Tetragonal Pb3Sn2O7 from first principles

This crystal was built from Pb3Zr2S7 (I4/mmm; itself made from Ba3Zr2S7 by substitution) by replacing S by O, then replacing Zr by Sn.

Method
Structure relaxed by PBEsol in the program VASP. Also run on that structure: LAK (VASP). Relaxed separately: the machine-learned potential SevenNet-l3i5.

Computing times, on virtual CPUs of a shared server
Method | k-points | One run
PBEsol (VASP) | 7×7×7 | 3 min on 2 CPUs
LAK (VASP) | 7×7×7 | 2.6 min on 4 CPUs
SevenNet-l3i5 | n/a | under 1 s on 1 CPU
One run is the wall time to compute the 12-atom cell from scratch, at fixed geometry with those k-points, plus any analysis of its bands, orbitals and charges, which differs between methods.

A machine-learned potential finds that this structure, once disturbed, distorts and gains at least 48 meV per atom. Spin-orbit coupling is left out of the properties listed below, though the crystal holds Pb. In PBEsol, the conduction edge lies off the points of symmetry and was only roughly located, which at times puts the electron mass 10% or more off. In PBEsol, the valence edge lies off the points of symmetry and was only roughly located, which at times puts the hole mass 10% or more off.

Properties
Property | Method and value
Band gap (eV) | PBEsol gives 1.86, LAK gives 2.93
Formation energy (eV/atom) | PBEsol gives −1.380, SevenNet-l3i5 gives −1.288
Volume per atom (Å³) | PBEsol gives 14.43, SevenNet-l3i5 gives 14.99
Harmonic-mean electron mass (m_e) | PBEsol gives 0.345
Harmonic-mean hole mass (m_e) | PBEsol gives 0.94

In PBEsol the gap is indirect; the valence edge is mainly O p and Pb s. Local-orbital PBEsol in the program CP2K disagrees on the harmonic-mean electron mass, giving 0.626 m_e.

Stability
At 0 K, SevenNet-l3i5 finds it unstable, with imaginary vibration at the zone centre (down to 93i cm⁻¹).

Structure
Tetragonal, I4/mmm (No. 139), with a = 4.080 Å, c = 20.803 Å
O 8g (0, 1/2, 0.0967), 2b (0, 0, 1/2), 4e (0, 0, 0.3024)
Sn 4e (0, 0, 0.4015)
Pb 4e (0, 0, 0.1879), 2a (0, 0, 0)

Sn has 6 O at 2.04 to 2.06 Å.